Crystal record: HfVNb2N2 (Amm2)

HfVNb2N2 was built from TiVMo2N2 (Amm2; itself made from Ti2N by substitution) by replacing Ti by Hf, then replacing Mo by Nb.

We optimised the atoms and lattice with plane-wave PBEsol in our DFT code, keeping the symmetry. For comparison we relaxed it with the hybrid HSE06 (our DFT code) and the machine-learned potential MACE-MPA-0.

Computing times, on virtual CPUs of a shared AMD EPYC server
Method | k-points | One run
PBEsol (our DFT code) | 13×8×8 | 58 s on 1 CPU
v2-sregTM (VASP) | 13×8×8 | not given
r2SCAN (VASP) | 13×8×8 | not given
HSE06 (our DFT code) | 11×7×7 | 57 s on 6 CPUs
HSE06 (VASP) | 10×6×6 | not given
MACE-MPA-0 | n/a | under 1 s on 1 CPU
PBEsol+DMFT (w2dynamics) | 14×8×8 | not given
One run is the wall time to compute the 6-atom cell from scratch, at fixed geometry with those k-points, plus any analysis of its bands, orbitals and charges, which differs between methods. HSE06 (VASP) takes its exact exchange from every second k-point along each axis. DMFT's k-points and times are for primitive cells, which can have fewer atoms, and one run covers its bands and all the iterations of its loop.

A machine-learned potential finds that this structure, once disturbed, distorts and gains at least 49 meV per atom. HSE06 tends to make a metal's bands too wide and its moments too large, so a GGA is often nearer to measurement. The density of states is a broadened average over interpolated bands, and can be 20% or more from the value at the Fermi level itself.

The crystal is orthorhombic (Amm2). Its primitive cell in POSCAR format:
HfVNb2N2
1.0
3.0602 0 0
0 3.64 3.5119
0 -3.64 3.5119
N Hf V Nb
2 1 1 2
Direct
0.5 0.4794 0.4794
0 0.0196 0.0196
0 0.7076 0.7076
0 0.2941 0.2941
0.5 0.7883 0.2109
0.5 0.2109 0.7883

Property | PBEsol | HSE06 | MACE-MPA-0
Formation energy (eV/atom) | −1.026 | −0.965 | −0.926
Volume per atom (Å³) | 13.04 | 13.12 | 13.41
Density of states at E_F (states/eV per atom) | 0.73 | 0.49 | n/a

It has no band gap in PBEsol, and the states at the Fermi level are mainly Nb d and V d. It has none in HSE06 either. Dynamical mean-field theory (PBEsol+DMFT in w2dynamics; U = 3.1 eV and J = 0.48 eV on Nb d; U = 5.8 eV and J = 0.64 eV on V d; a static U of 6 eV on N p) describes the paramagnet at 600 K. Such results depend on U and J, and some true Mott insulators stay metals. The paramagnet is a Fermi liquid. It has a mass enhancement of 1.2 and no large unscreened d moment.

At 0 K, MACE-MPA-0 finds it unstable, with imaginary vibration at the zone centre (down to 31i cm⁻¹).